Tetragonal CaPdSi from first principles

This crystal was built from CaRhSi (P4/nmm) by replacing Rh by Pd.

We optimised the atoms and lattice with plane-wave r2SCAN in our DFT code, keeping the symmetry. For comparison we relaxed it with the hybrid HSE06 (our DFT code).

Computing times, on virtual CPUs of a shared AMD EPYC server
Method | k-points | One run
r2SCAN (our DFT code) | 9×9×5 | 35 s on 1 CPU
SCAN (GPAW) | 9×9×5 | not given
HSE06 (our DFT code) | 7×7×4 | 38 s on 2 CPUs
PBEsol+DMFT (w2dynamics) | 10×10×6 | not given
One run is the wall time to compute the 6-atom cell from scratch, at fixed geometry with those k-points, plus any analysis of its bands, orbitals and charges, which differs between methods. DMFT's k-points and times are for primitive cells, which can have fewer atoms, and one run covers its bands and all the iterations of its loop.

The plasma energy is the unscreened one, from the bands' slopes on the Fermi surface, which was sampled on a fine grid of its own, and not on the k-mesh. It is not the plasmon's energy, which is shifted by transitions between bands. Among metals that have been measured, Drude fits to optical data mostly come within 10% of such values for simple and noble metals. They are up to about 40% lower for transition metals and their compounds, and lower still for strongly correlated ones. The mean over directions is a root mean square, and can be far from the value in any one direction: here the values in the basal plane and along c differ by a factor of up to 1.8. The resistivity is only the part that phonons cause in a perfect, ordered crystal, by the Boltzmann equation with harmonic phonons and no thermal expansion. In tests, half of 74 compounds measured 1.1 to 2 times r2SCAN's value, or 1.2 to 2.1 times PBEsol's, in part from their defects. A quarter measured more, carbides often several times as much, and a few about a third less than was computed. The mean over directions is the inverse of the mean conductivity, and is near a polycrystal's value. HSE06 tends to make a metal's bands too wide and its moments too large, so a GGA is often nearer to measurement.

The crystal is tetragonal (P4/nmm). Its primitive cell in POSCAR format:
CaPdSi
1.0
4.2947 0 0
0 4.2947 0
0 0 6.6502
Si Ca Pd
2 2 2
Direct
0.5 0 0.8109
0 0.5 0.1891
0.5 0 0.3311
0 0.5 0.6689
0 0 0
0.5 0.5 0

Property | r2SCAN | HSE06
Formation energy (eV/atom) | −0.720 | −0.736
Volume per atom (Å³) | 20.44 | 20.57
Resistivity from phonons at 300 K (mean over directions), in μΩ cm | 32.1 | n/a
Drude plasma energy (mean over directions), in eV | 4.62 | n/a

It has no band gap in r2SCAN. It has none in HSE06 either. GAM in the program VASP disagrees on the formation energy, giving −0.410 eV/atom. Dynamical mean-field theory (PBEsol+DMFT in w2dynamics; U = 5.1 eV and J = 0.7 eV on Pd d) describes the paramagnet at 600 K. Such results depend on U and J. The paramagnet is a Fermi liquid. It has a mass enhancement of 1.0 and no large unscreened d moment.

At 0 K, r2SCAN finds no imaginary vibration in a supercell of 108 atoms.